MnFeCo6 (P4/mmm)

This crystal was built from MnFeNi6 (P4/mmm; itself made from Ni3Fe by substitution) by replacing Ni by Co.

How was it computed?
We optimised the atoms and lattice with plane-wave PBEsol, keeping the symmetry. For comparison we relaxed it with the machine-learned potential SevenNet-0.

Computing times, on virtual CPUs of a shared Intel Xeon (Granite Rapids) server
Method | k-points | One run
PBEsol | 10×10×5 | 2.8 min on 2 CPUs
SevenNet-0 | n/a | under 1 s on 1 CPU
One run is the wall time to compute the 8-atom cell from scratch, at fixed geometry with those k-points, plus any analysis of its bands, orbitals and charges, which differs between methods.

The density of states is a broadened average over interpolated bands, and can be 20% or more from the value at the Fermi level itself. The formation energy's elemental references include antiferromagnetic fcc Mn. The spins were started parallel, and another order may lie lower.

What does the calculation predict?
Property | PBEsol | SevenNet-0
Formation energy (eV/atom) | 0.054 | −0.007
Spin moment per atom (μB) | 1.12 | n/a
Volume per atom (Å³) | 10.26 | 10.93
Bulk modulus (GPa) | n/a | 137
Density of states at E_F (states/eV per atom) | 1.71 | n/a

It has no band gap in PBEsol, and the states at the Fermi level are mainly Co d. The force field MEAM disagrees on the bulk modulus, giving 200 GPa.

What is known of its stability?
At 0 K, SevenNet-0 finds a vibration that is very soft or unstable. In PBEsol it is unstable against its elements.

Where are the atoms?
The crystal is tetragonal (P4/mmm). Its primitive cell in POSCAR format:
MnFeCo6
1.0
3.4484 0 0
0 3.4484 0
0 0 6.8995
Mn Fe Co
1 1 6
Direct
0 0 0
0 0 0.5
0 0.5 0.2455
0.5 0.5 0
0.5 0 0.2455
0 0.5 0.7545
0.5 0.5 0.5
0.5 0 0.7545